Relaxed structures: In2Ga2SSe3

The amount of As in In2Ga2SSe3 was varied, by putting it in place of one Se atom (site 2 of 3) in cells of 32 and 16 atoms. In each cell the atoms and the lattice relaxed.

As substituting for Se (site 2 of 3) in In2Ga2SSe3 (P3m1), 8.33% As, spin-polarized, relaxed in PBE+D3(BJ):
{"group": "P3m1", "cell": {"a": 7.755, "c": 15.783}, "sites": [["As", "1a", 0, 0, 0.8304], ["Ga", "1a", 0, 0, 0.5967], ["Ga", "1c", "2/3", "1/3", 0.9083], ["Ga", "3d", 0.1592, 0.3185, 0.9043], ["Ga", "3d", 0.5004, 0.0008, 0.5962], ["In", "1a", 0, 0, 0.4301], ["In", "1c", "2/3", "1/3", 0.0743], ["In", "3d", 0.1668, 0.3336, 0.0709], ["In", "3d", 0.5003, 0.0007, 0.4297], ["S", "1b", "1/3", "2/3", 0.6556], ["S", "3d", 0.3331, 0.1666, 0.6564], ["Se", "1a", 0, 0, 0.1584], ["Se", "1b", "1/3", "2/3", 0.3438], ["Se", "3d", 0.0012, 0.5006, 0.8408], ["Se", "3d", 0.002, 0.501, 0.1593], ["Se", "3d", 0.3331, 0.1665, 0.3432]]}

As substituting for Se (site 2 of 3) in In2Ga2SSe3 (P3m1), 16.7% As, relaxed in PBE+D3(BJ):
16
Lattice="1.9461 -3.3707 0 -3.8922 0 0 0 0 -31.5043" pbc="T T T"
Ga 0 0 -30.096
Se 0 -2.247 -28.973
S -1.946 -1.124 -25.993
Ga 0 -2.247 -25.04
In 0 -2.247 -22.411
Se -1.946 -1.124 -21.051
Se 0 -2.247 -18.101
In 0 0 -16.73
Ga 0 0 -14.074
As 0 -2.247 -13.255
S -1.946 -1.124 -10.491
Ga 0 -2.247 -9.55
In 0 -2.247 -6.92
Se -1.946 -1.124 -5.559
Se 0 -2.247 -2.576
In 0 0 -1.214
